Sr2HfZrO6 (P4/mbm)

This crystal was modelled from Sr2HfZrO6 (I4/m; itself made from SrZrO3 by substitution) by rearranging the Zr and Hf atoms into a pattern of space group P4/mbm.

Method
We optimised the atoms and lattice with plane-wave PBEsol in our DFT code, keeping the symmetry. We then ran the hybrid PBE0 (VASP) on the result. For comparison we relaxed it with the machine-learned potential MACE-MPA-0.

Computing times, on virtual CPUs of a shared Intel Xeon (Granite Rapids) server
Method | k-points | One run
PBEsol (our DFT code) | 4×4×3 | 31 s on 1 CPU
r2SCAN+rVV10 (our DFT code) | 4×4×3 | 1.9 min on 2 CPUs
PBE0 (VASP) | 2×2×1 | not given
MACE-MPA-0 | n/a | under 1 s on 1 CPU
One run is the wall time to compute the 20-atom cell from scratch, at fixed geometry with those k-points, plus any analysis of its bands, orbitals and charges, which differs between methods.

Structure
data_Sr2HfZrO6
_symmetry_space_group_name_H-M 'P4/mbm'
_symmetry_Int_Tables_number 127
_cell_length_a 5.725
_cell_length_b 5.725
_cell_length_c 8.298
_cell_angle_alpha 90
_cell_angle_beta 90
_cell_angle_gamma 90
loop_
_atom_site_label
_atom_site_fract_x
_atom_site_fract_y
_atom_site_fract_z
O1 0.1886 0.3114 0
O2 0.3067 0.1933 0.5
O3 0 0 0.2508
Sr1 0 0.5 0.2509
Zr1 0 0 0
Hf1 0 0 0.5

Sr has 8 O at 2.58 to 2.86 Å; Hf has 6 O at 2.07 to 2.08 Å; Zr has 6 O at 2.08 Å.

Stability
At 0 K, PBEsol finds it unstable, with imaginary vibration at the zone centre (down to 83i cm⁻¹).

Properties
Band gap (eV): PBEsol gives 3.88, PBE0 gives 6.20
Formation energy (eV/atom): PBEsol gives −3.393, MACE-MPA-0 gives −3.472
Volume per atom (Å³): PBEsol gives 13.60, MACE-MPA-0 gives 14.18
Harmonic-mean electron mass (m_e): PBEsol gives 0.679

In PBEsol the gap is nearly direct in this ordered cell; the valence edge is mainly O p; the conduction edge is mainly Zr d and Hf d.